Relaxed structures: Si2GeSn

In strained Si2GeSn, one Sn atom in 8 was replaced by Ga, Sb or Bi. All runs used one cell of 32 atoms, in which the atoms and the lattice normal to the strained plane relaxed.

Ga substituting for Sn in Si2GeSn (P-4m2), under +2% of biaxial strain in the (001) plane, 1 in 8, relaxed in PBEsol (GPAW):
{"group": "I-42m", "cell": {"a": 11.756, "c": 11.303}, "sites": [["Ga", "2a", 0, 0, 0], ["Ge", "16j", 0.0011, 0.2483, 0.7522], ["Si", "8i", 0.1184, 0.1184, 0.8731], ["Si", "8i", 0.1255, 0.1255, 0.3655], ["Si", "16j", 0.1254, 0.3743, 0.6346], ["Sn", "2b", 0, 0, 0.5], ["Sn", "4c", 0, 0.5, 0], ["Sn", "8i", 0.2482, 0.2482, 0.9985]]}

Sb substituting for Sn in Si2GeSn (P-4m2), under +2% of biaxial strain in the (001) plane, 1 in 8, relaxed in PBEsol (GPAW):
{"group": "I-42m", "cell": {"a": 11.756, "c": 11.37}, "sites": [["Ge", "16j", 0.0019, 0.2502, 0.2501], ["Sb", "2a", 0, 0, 0], ["Si", "8i", 0.1253, 0.1253, 0.366], ["Si", "8i", 0.1266, 0.1266, 0.8639], ["Si", "16j", 0.1244, 0.3745, 0.6348], ["Sn", "2b", 0, 0, 0.5], ["Sn", "4c", 0, 0.5, 0], ["Sn", "8i", 0.2497, 0.2497, 0.5016]]}

Bi substituting for Sn in Si2GeSn (P-4m2), under +2% of biaxial strain in the (001) plane, 1 in 8, relaxed in PBEsol (GPAW):
{"group": "I-42m", "cell": {"a": 11.756, "c": 11.442}, "sites": [["Bi", "2a", 0, 0, 0], ["Ge", "16j", 0.0014, 0.251, 0.2513], ["Si", "8i", 0.1248, 0.1248, 0.3661], ["Si", "8i", 0.1299, 0.1299, 0.8603], ["Si", "16j", 0.1246, 0.3753, 0.6341], ["Sn", "2b", 0, 0, 0.5], ["Sn", "4c", 0, 0.5, 0], ["Sn", "8i", 0.249, 0.249, 0.5015]]}
